Relaxed structures: Ba2YbBiO6

One point defect at a time was put into Ba2YbBiO6: O vacancy; Ba vacancy; H interstitial. The perfect cell has 30 atoms. Its lattice was held, and the atoms relaxed.

Ba2YbBiO6 (R-3), relaxed in r2SCAN:
{"group": "R-3", "cell": {"a": 6.064, "c": 14.718}, "sites": [["Ba", "6c", 0, 0, 0.2503], ["Bi", "3b", 0, 0, 0.5], ["O", "18f", 0.0082, 0.5429, 0.2486], ["Yb", "3a", 0, 0, 0]]}

Ba2YbBiO6 (R-3), relaxed in PBEsol:
{"group": "R-3", "cell": {"a": 6.039, "c": 14.645}, "sites": [["Ba", "6c", 0, 0, 0.2504], ["Bi", "3b", 0, 0, 0.5], ["O", "18f", 0.0068, 0.5506, 0.249], ["Yb", "3a", 0, 0, 0]]}

A neutral O vacancy in Ba2YbBiO6 (R-3), 30-atom cell, relaxed in r2SCAN:
29
Lattice="-3.0321 5.2518 0 6.0643 0 0 0 0 -14.7184" pbc="T T T"
Yb 3.032 5.237 -14.7
Ba 3.03 1.741 -13.464
O 0.248 1.795 -13.495
O -1.582 4.125 -13.503
O 1.35 4.568 -13.44
Bi -0.022 3.474 -12.259
O 1.567 2.829 -11.066
O -0.298 5.166 -11.06
O 4.66 2.41 -11.048
Ba 2.971 5.205 -11.022
Yb 2.945 1.686 -9.803
O 1.161 0.941 -8.673
Ba -0.138 3.435 -8.659
O 4.262 0.6 -8.456
O 3.097 3.392 -8.475
Bi 2.992 5.234 -7.31
Ba 3.005 1.726 -6.203
O -0.069 1.862 -6.151
O -1.222 4.621 -6.234
Yb -0.03 3.534 -4.813
O 3.475 0.211 -3.853
O 1.677 2.585 -3.818
Ba 0.089 0.079 -3.554
O -1.509 2.969 -3.458
Bi 3.093 1.794 -2.475
O 1.631 0.677 -1.418
O 4.617 1.054 -1.255
O 2.769 3.422 -1.203
Ba 0.023 3.511 -1.12

A neutral O vacancy in Ba2YbBiO6 (R-3), 30-atom cell, relaxed in PBEsol:
29
Lattice="-3.0194 5.2298 0 6.0389 0 0 0 0 -14.6447" pbc="T T T"
Yb 3.026 5.202 -14.633
Ba 3.022 1.723 -13.399
O 0.296 1.752 -13.405
O -1.606 4.045 -13.441
O 1.326 4.574 -13.405
Bi -0.012 3.456 -12.193
O 1.612 2.874 -10.998
O -0.323 5.174 -11.025
Ba 2.976 5.192 -11.003
O -1.365 2.375 -10.944
Yb 2.937 1.679 -9.745
O 1.122 0.957 -8.69
Ba -0.139 3.419 -8.62
O 4.178 0.54 -8.37
O 3.099 3.353 -8.38
Bi 5.998 0.002 -7.287
O -0.13 1.899 -6.178
Ba 3.01 1.732 -6.148
O -1.254 4.66 -6.146
Yb -0.032 3.529 -4.794
O 3.535 0.205 -3.861
O 1.628 2.506 -3.823
Ba 0.109 0.082 -3.528
O -1.521 3.011 -3.449
Bi 3.086 1.777 -2.467
O 1.653 0.616 -1.391
O 4.649 1.093 -1.246
O 2.708 3.41 -1.202
Ba 0.02 3.48 -1.105

A neutral Ba vacancy in Ba2YbBiO6 (R-3), 30-atom cell, relaxed in r2SCAN:
29
Lattice="-3.0321 5.2518 0 6.0643 0 0 0 0 -14.7184" pbc="T T T"
Yb 0 0 -14.644
O 0.152 1.87 -13.593
O -1.489 4.186 -13.593
O 1.337 4.448 -13.593
Ba 3.032 1.751 -13.384
Bi 0 3.501 -12.251
O -1.443 2.567 -11.069
O 1.53 2.718 -11.069
O -0.087 5.218 -11.069
Yb 3.032 1.751 -9.86
Ba 0 3.501 -8.71
O 4.417 0.765 -8.434
O 1.486 1.044 -8.434
O 3.193 3.443 -8.434
Bi 0 0 -7.412
Ba 3.032 1.751 -6.176
O -0.143 1.697 -6.122
O 1.634 4.279 -6.122
O -1.491 4.527 -6.122
Yb 0 3.501 -4.923
Ba 0 0 -3.686
O 3.184 0.033 -3.656
O 1.469 2.478 -3.656
O 4.444 2.741 -3.656
Bi 3.032 1.751 -2.442
O 1.606 0.755 -1.265
O 4.607 1.013 -1.265
O 2.884 3.483 -1.265
Ba 0 3.501 -1.195

A neutral Ba vacancy in Ba2YbBiO6 (R-3), 30-atom cell, relaxed in PBEsol:
29
Lattice="-3.0194 5.2298 0 6.0389 0 0 0 0 -14.6447" pbc="T T T"
Yb 0 0 -14.58
O 0.242 1.862 -13.54
O -1.528 4.089 -13.54
O 1.286 4.509 -13.54
Ba 3.019 1.743 -13.321
Bi 0 3.487 -12.196
O -1.419 2.512 -11.007
O 1.553 2.745 -11.007
O -0.134 5.203 -11.007
Yb 3.019 1.743 -9.802
Ba 0 3.487 -8.668
O 4.337 0.683 -8.384
O 1.442 1.132 -8.384
O 3.279 3.415 -8.384
Bi 0 0 -7.377
O -0.225 1.692 -6.083
Ba 3.019 1.743 -6.144
O 1.667 4.189 -6.083
O -1.442 4.579 -6.083
Yb 0 3.487 -4.898
Ba 0 0 -3.673
O 3.256 0.026 -3.642
O 1.414 2.397 -3.642
O 4.388 2.806 -3.642
Bi 3.019 1.743 -2.43
O 1.635 0.675 -1.255
O 4.637 1.079 -1.255
O 2.786 3.476 -1.255
Ba 0 3.487 -1.191

A neutral H interstitial in Ba2YbBiO6 (R-3), 30-atom cell, relaxed in r2SCAN:
31
Lattice="-3.0321 5.2518 0 6.0643 0 0 0 0 -14.7184" pbc="T T T"
Yb 3.018 5.227 -14.702
Ba 3.025 1.725 -13.545
O 0.306 1.778 -13.486
O -1.535 4.137 -13.541
O 1.405 4.574 -13.31
Bi -0.032 3.441 -12.267
O 4.572 2.347 -11.211
Ba 2.958 5.204 -11.105
O -0.401 5.052 -10.956
O 1.456 2.787 -10.932
Yb 3 1.62 -9.904
O 4.598 0.706 -8.666
Ba -0.082 3.495 -8.624
O 3.264 3.538 -8.615
O 1.467 1.174 -8.337
H 2.528 3.175 -8.097
Bi -0.024 0.139 -7.268
O 1.583 4.066 -6.424
O -1.557 4.571 -6.077
O -0.402 1.694 -5.994
Ba 3.005 1.725 -5.943
Yb -0.006 3.534 -4.872
O 3.348 0.121 -3.721
O 1.511 2.448 -3.716
Ba 0.015 0.018 -3.579
O -1.612 2.886 -3.498
Bi 3.028 1.762 -2.424
O 1.599 0.642 -1.359
O 4.551 1.062 -1.168
O 2.7 3.409 -1.175
Ba -0.027 3.488 -1.197

A neutral H interstitial in Ba2YbBiO6 (R-3), 30-atom cell, relaxed in PBEsol:
31
Lattice="-3.0194 5.2298 0 6.0389 0 0 0 0 -14.6447" pbc="T T T"
Yb 3.009 5.206 -14.628
Ba 3.025 1.72 -13.486
O -1.535 4.081 -13.514
O 0.359 1.755 -13.415
O 1.405 4.588 -13.236
Bi -0.033 3.426 -12.207
O 4.539 2.302 -11.177
Ba 2.929 5.179 -11.045
O -0.454 5.036 -10.896
O 1.455 2.814 -10.84
Yb 2.982 1.615 -9.854
O 4.569 0.664 -8.666
Ba -0.069 3.483 -8.585
O 3.286 3.504 -8.556
O 1.473 1.214 -8.281
H 2.522 3.163 -8.026
Bi -0.026 0.142 -7.235
O 1.568 4.003 -6.418
O -0.453 1.696 -5.959
O -1.539 4.593 -6.005
Ba 2.977 1.713 -5.911
Yb -0.004 3.519 -4.855
O 3.384 0.111 -3.707
O 1.491 2.405 -3.726
Ba 0.028 0.023 -3.564
O -1.596 2.912 -3.47
Bi 3.019 1.756 -2.414
O 1.592 0.606 -1.36
O 2.643 3.407 -1.169
Ba -0.033 3.473 -1.194
O 4.549 1.095 -1.134
